Computed properties of LaAu6 (C2/c)

The starting structure is a calculated one from the Open Quantum Materials Database.

r2SCAN: meta-GGA DFT (our DFT code), gave the structure
PBEsol: plane-wave DFT (our DFT code), relaxed for itself
SevenNet-0: machine-learned potential, relaxed for itself

Computing times, on virtual CPUs of a shared AMD EPYC server
Method | k-points | One run
r2SCAN (our DFT code) | 6×6×3 | 1.8 min on 1 CPU
r2SCAN (VASP) | 6×6×3 | not given
PBEsol (our DFT code) | 6×6×3 | 63 s on 1 CPU
r2SCAN+SOC (our DFT code) | 6×6×3 | 99 s on 4 CPUs
OFR2 (VASP) | 6×6×3 | not given
HSE06 (our DFT code) | 6×6×3 | 1.8 min on 8 CPUs
SevenNet-0 | n/a | under 1 s on 1 CPU
One run is the wall time to compute the 14-atom cell from scratch, at fixed geometry with those k-points, plus any analysis of its bands, orbitals and charges, which differs between methods.

The density of states is a broadened average over interpolated bands, and can be 20% or more from the value at the Fermi level itself.

Property | r2SCAN | PBEsol | SevenNet-0
Formation energy (eV/atom) | −0.485 | −0.443 | −0.460
Volume per atom (Å³) | 20.10 | 19.41 | 20.66
Bulk modulus (GPa) | n/a | 134 | 106
Density of states within 0.4 eV of E_F (states/eV per atom) | 0.37 | 0.38 | n/a
Shear modulus (GPa) | n/a | 24 | 12
Debye temperature from elasticity (K) | n/a | 154 | 108
Highest phonon at Γ (cm⁻¹) | n/a | 176 | 149

It has no band gap in r2SCAN. It has none in HSE06 either.

At 0 K, PBEsol finds no imaginary vibration at the zone centre, though SevenNet-0 finds a vibration that is very soft or unstable.

The crystal is monoclinic, C2/c (No. 15), with a = 7.900 Å, b = 7.929 Å, c = 9.124 Å, β = 100.0°. Its sites are La 4e (0, 0.193, 1/4); Au 8f (0.099, 0.565, 0.135), 8f (0.352, 0.317, 0.127), 8f (0.195, 0.080, 0.582).